Relaxed structures: Cs2Sn2Cl3Br3

A uniaxial stress strained Cs2Sn2Cl3Br3 along [100]. Positive strain is tensile. The atoms and the rest of the lattice relaxed, so that the only stress is the imposed one.

Cs2Sn2Cl3Br3 (P-4m2), +1.2% uniaxial strain along [100], relaxed in PBE (VASP):
{"group": "Pmm2", "cell": {"a": 5.775, "b": 5.855, "c": 11.524}, "sites": [["Br", "1b", 0, 0.5, 0.243], ["Br", "1c", 0.5, 0, 0.7564], ["Br", "1d", 0.5, 0.5, 0.5], ["Cl", "1b", 0, 0.5, 0.7607], ["Cl", "1c", 0.5, 0, 0.24], ["Cl", "1d", 0.5, 0.5, 0.0001], ["Cs", "1a", 0, 0, 0.0003], ["Cs", "1a", 0, 0, 0.4995], ["Sn", "1d", 0.5, 0.5, 0.2419], ["Sn", "1d", 0.5, 0.5, 0.7581]]}

Cs2Sn2Cl3Br3 (P-4m2), +2.4% uniaxial strain along [100], relaxed in PBE (VASP):
{"group": "Pmm2", "cell": {"a": 5.765, "b": 5.925, "c": 11.505}, "sites": [["Br", "1b", 0, 0.5, 0.2426], ["Br", "1c", 0.5, 0, 0.7562], ["Br", "1d", 0.5, 0.5, 0.5], ["Cl", "1b", 0, 0.5, 0.7611], ["Cl", "1c", 0.5, 0, 0.2402], ["Cl", "1d", 0.5, 0.5, 0.0001], ["Cs", "1a", 0, 0, 0.0006], ["Cs", "1a", 0, 0, 0.4991], ["Sn", "1d", 0.5, 0.5, 0.2419], ["Sn", "1d", 0.5, 0.5, 0.7581]]}

Cs2Sn2Cl3Br3 (P-4m2), +3.6% uniaxial strain along [100], relaxed in PBE (VASP):
{"group": "Pmm2", "cell": {"a": 5.755, "b": 5.994, "c": 11.485}, "sites": [["Br", "1b", 0, 0.5, 0.2422], ["Br", "1c", 0.5, 0, 0.7561], ["Br", "1d", 0.5, 0.5, 0.5001], ["Cl", "1b", 0, 0.5, 0.7612], ["Cl", "1c", 0.5, 0, 0.2406], ["Cl", "1d", 0.5, 0.5, 0.0002], ["Cs", "1a", 0, 0, 0.001], ["Cs", "1a", 0, 0, 0.4987], ["Sn", "1d", 0.5, 0.5, 0.2419], ["Sn", "1d", 0.5, 0.5, 0.7581]]}

Cs2Sn2Cl3Br3 (P-4m2), +3.6% uniaxial strain along [100], other dimensions held, relaxed in PBE (VASP):
{"group": "Pmm2", "cell": {"a": 5.786, "b": 5.994, "c": 11.545}, "sites": [["Br", "1b", 0, 0.5, 0.242], ["Br", "1c", 0.5, 0, 0.7564], ["Br", "1d", 0.5, 0.5, 0.5001], ["Cl", "1b", 0, 0.5, 0.7614], ["Cl", "1c", 0.5, 0, 0.2402], ["Cl", "1d", 0.5, 0.5, 0.0002], ["Cs", "1a", 0, 0, 0.0009], ["Cs", "1a", 0, 0, 0.4989], ["Sn", "1d", 0.5, 0.5, 0.2417], ["Sn", "1d", 0.5, 0.5, 0.7582]]}
